Relaxed structures: SnSi4Ge5

In SnSi4Ge5, one Ge atom in 15 (next to 4 Si) was replaced by P or As. All runs used one cell of 30 atoms, in which the atoms and the lattice relaxed.

P substituting for Ge (next to 4 Si) in SnSi4Ge5 (Cm), 1 in 15, relaxed in PBEsol (GPAW) (doubtful):
30
Lattice="-4.0237 -0.0004 -5.6012 -8.0115 0.0038 5.5757 2.0091 10.0028 2.8033" pbc="T T T"
Ge -4.013 2.197 -4.12
Si -6.032 2.07 -2.809
Si -2.052 5.924 -2.844
Ge -5.994 4.003 -1.383
Ge -2.029 4.012 -1.351
Ge -2.032 7.808 -1.347
Sn -12.01 0.013 -0.014
Sn -4.018 0.026 -0.003
Si -8.009 4.096 -0.032
Si -4.02 4.086 0
Si -0.017 4.125 0.036
Si -4.024 7.933 -0.01
Si -0.02 7.861 0.017
Ge -4.026 9.998 1.199
Ge 0.01 9.969 1.202
Ge -8.011 2.188 1.429
Ge -8.021 6.012 1.422
Ge -4.006 6.015 1.433
P 0.001 5.994 1.449
Ge -4.018 2.195 1.466
Si -1.964 5.928 2.746
Si -10.002 2.068 2.782
Si -6.03 2.09 2.799
Si -6.017 5.924 2.787
Sn -6.041 9.991 2.814
Ge -1.969 7.833 4.215
Ge -6.012 4.022 4.259
Ge -6.014 7.8 4.265
Si -3.984 7.914 5.553
Ge -3.989 9.993 6.754

As substituting for Ge (next to 4 Si) in SnSi4Ge5 (Cm), 1 in 15, relaxed in PBEsol (GPAW) (doubtful):
30
Lattice="-4.0283 0.001 -5.6351 -8.0268 -0.0112 5.6139 2.0226 10.018 2.8097" pbc="T T T"
Ge -4.02 2.185 -4.15
Si -6.038 2.068 -2.833
Ge -6.017 3.986 -1.373
Ge -2.023 3.999 -1.359
Ge -2.021 7.843 -1.361
Sn -12.044 0 -0.017
Sn -4.024 0.008 -0.007
Si -8.026 4.081 -0.02
Si -4.023 4.08 -0.006
Si -0.001 4.064 -0.011
Si -4.02 7.938 -0.021
Ge -4.014 10.012 1.185
Ge 0.016 10.011 1.198
Ge -8.028 2.176 1.449
Ge -8.014 6.011 1.425
Ge -4.023 6.014 1.432
Ge -4.019 2.182 1.464
As 0.007 6.014 1.459
Si -10.029 2.06 2.793
Si -6.03 2.076 2.805
Si -9.999 5.92 2.806
Si -6.018 5.923 2.803
Si -2.041 5.923 2.822
Sn -6.026 10.01 2.806
Ge -6.005 4.006 4.266
Ge -6 7.821 4.262
Ge -1.982 7.845 4.258
Si -8.023 7.941 5.57
Si -3.993 7.926 5.596
Ge -3.993 10.007 6.8
